Relaxed structures: Nb6Pt3CuNi2

Hydrostatic pressure was applied to Nb6Pt3CuNi2. The atoms and the lattice relaxed at each pressure.

Nb6Pt3CuNi2 (C2/m), relaxed in r2SCAN+SOC:
{"group": "C2/m", "cell": {"a": 9.759, "b": 5.502, "c": 6.826, "beta": 91.74}, "sites": [["Cu", "2a", 0, 0, 0], ["Nb", "4e", 0.25, 0.25, 0], ["Nb", "8j", 0.0837, 0.251, 0.6644], ["Ni", "4i", 0.1659, 0.5, 0.3306], ["Pt", "2b", 0, 0.5, 0], ["Pt", "4i", 0.1674, 0, 0.3343]]}

Nb6Pt3CuNi2 (C2/m), at 5 GPa, relaxed in r2SCAN:
{"group": "C2/m", "cell": {"a": 9.698, "b": 5.461, "c": 6.778, "beta": 91.87}, "sites": [["Cu", "2a", 0, 0, 0], ["Nb", "4e", 0.25, 0.25, 0], ["Nb", "8j", 0.0838, 0.251, 0.6644], ["Ni", "4i", 0.1659, 0.5, 0.3307], ["Pt", "2b", 0, 0.5, 0], ["Pt", "4i", 0.1672, 0, 0.3341]]}

Nb6Pt3CuNi2 (C2/m), at 5 GPa, relaxed in PBEsol:
{"group": "C2/m", "cell": {"a": 9.63, "b": 5.431, "c": 6.735, "beta": 91.76}, "sites": [["Cu", "2a", 0, 0, 0], ["Nb", "4e", 0.25, 0.25, 0], ["Nb", "8j", 0.0839, 0.251, 0.6645], ["Ni", "4i", 0.1658, 0.5, 0.331], ["Pt", "2b", 0, 0.5, 0], ["Pt", "4i", 0.1671, 0, 0.334]]}

Nb6Pt3CuNi2 (C2/m), at 5 GPa, relaxed in r2SCAN+SOC:
{"group": "C2/m", "cell": {"a": 9.694, "b": 5.46, "c": 6.776, "beta": 91.83}, "sites": [["Cu", "2a", 0, 0, 0], ["Nb", "4e", 0.25, 0.25, 0], ["Nb", "8j", 0.0837, 0.251, 0.6645], ["Ni", "4i", 0.1659, 0.5, 0.3308], ["Pt", "2b", 0, 0.5, 0], ["Pt", "4i", 0.1674, 0, 0.3342]]}

Nb6Pt3CuNi2 (C2/m), at 5 GPa, relaxed in HSE06:
{"group": "C2/m", "cell": {"a": 9.691, "b": 5.433, "c": 6.761, "beta": 92.18}, "sites": [["Cu", "2a", 0, 0, 0], ["Nb", "4e", 0.25, 0.25, 0], ["Nb", "8j", 0.0835, 0.251, 0.6641], ["Ni", "4i", 0.1659, 0.5, 0.3302], ["Pt", "2b", 0, 0.5, 0], ["Pt", "4i", 0.1678, 0, 0.3348]]}

Nb6Pt3CuNi2 (C2/m), at 10 GPa, relaxed in r2SCAN:
{"group": "C2/m", "cell": {"a": 9.638, "b": 5.423, "c": 6.733, "beta": 91.95}, "sites": [["Cu", "2a", 0, 0, 0], ["Nb", "4e", 0.25, 0.25, 0], ["Nb", "8j", 0.0837, 0.251, 0.6645], ["Ni", "4i", 0.1659, 0.5, 0.3309], ["Pt", "2b", 0, 0.5, 0], ["Pt", "4i", 0.1672, 0, 0.334]]}

Nb6Pt3CuNi2 (C2/m), at 10 GPa, relaxed in PBEsol:
{"group": "C2/m", "cell": {"a": 9.573, "b": 5.394, "c": 6.691, "beta": 91.85}, "sites": [["Cu", "2a", 0, 0, 0], ["Nb", "4e", 0.25, 0.25, 0], ["Nb", "8j", 0.0838, 0.251, 0.6646], ["Ni", "4i", 0.1659, 0.5, 0.3311], ["Pt", "2b", 0, 0.5, 0], ["Pt", "4i", 0.167, 0, 0.3339]]}

Nb6Pt3CuNi2 (C2/m), at 10 GPa, relaxed in r2SCAN+SOC:
{"group": "C2/m", "cell": {"a": 9.634, "b": 5.422, "c": 6.731, "beta": 91.92}, "sites": [["Cu", "2a", 0, 0, 0], ["Nb", "4e", 0.25, 0.25, 0], ["Nb", "8j", 0.0837, 0.251, 0.6646], ["Ni", "4i", 0.166, 0.5, 0.3309], ["Pt", "2b", 0, 0.5, 0], ["Pt", "4i", 0.1673, 0, 0.3341]]}

Nb6Pt3CuNi2 (C2/m), at 10 GPa, relaxed in HSE06:
{"group": "C2/m", "cell": {"a": 9.629, "b": 5.397, "c": 6.716, "beta": 92.23}, "sites": [["Cu", "2a", 0, 0, 0], ["Nb", "4e", 0.25, 0.25, 0], ["Nb", "8j", 0.0835, 0.251, 0.6643], ["Ni", "4i", 0.1659, 0.5, 0.3304], ["Pt", "2b", 0, 0.5, 0], ["Pt", "4i", 0.1678, 0, 0.3347]]}

Nb6Pt3CuNi2 (C2/m), at 20 GPa, relaxed in r2SCAN:
{"group": "C2/m", "cell": {"a": 9.533, "b": 5.355, "c": 6.653, "beta": 92.11}, "sites": [["Cu", "2a", 0, 0, 0], ["Nb", "4e", 0.25, 0.25, 0], ["Nb", "8j", 0.0837, 0.2509, 0.6647], ["Ni", "4i", 0.166, 0.5, 0.3312], ["Pt", "2b", 0, 0.5, 0], ["Pt", "4i", 0.1671, 0, 0.3339]]}

Nb6Pt3CuNi2 (C2/m), at 20 GPa, relaxed in PBEsol:
{"group": "C2/m", "cell": {"a": 9.472, "b": 5.328, "c": 6.615, "beta": 92.0}, "sites": [["Cu", "2a", 0, 0, 0], ["Nb", "4e", 0.25, 0.25, 0], ["Nb", "8j", 0.0838, 0.2509, 0.6647], ["Ni", "4i", 0.166, 0.5, 0.3313], ["Pt", "2b", 0, 0.5, 0], ["Pt", "4i", 0.167, 0, 0.3339]]}

Nb6Pt3CuNi2 (C2/m), at 20 GPa, relaxed in r2SCAN+SOC:
{"group": "C2/m", "cell": {"a": 9.53, "b": 5.354, "c": 6.651, "beta": 92.08}, "sites": [["Cu", "2a", 0, 0, 0], ["Nb", "4e", 0.25, 0.25, 0], ["Nb", "8j", 0.0837, 0.2509, 0.6648], ["Ni", "4i", 0.1661, 0.5, 0.3312], ["Pt", "2b", 0, 0.5, 0], ["Pt", "4i", 0.1672, 0, 0.334]]}

Nb6Pt3CuNi2 (C2/m), at 20 GPa, relaxed in HSE06:
{"group": "C2/m", "cell": {"a": 9.524, "b": 5.332, "c": 6.637, "beta": 92.36}, "sites": [["Cu", "2a", 0, 0, 0], ["Nb", "4e", 0.25, 0.25, 0], ["Nb", "8j", 0.0836, 0.251, 0.6645], ["Ni", "4i", 0.1659, 0.5, 0.3307], ["Pt", "2b", 0, 0.5, 0], ["Pt", "4i", 0.1675, 0, 0.3345]]}
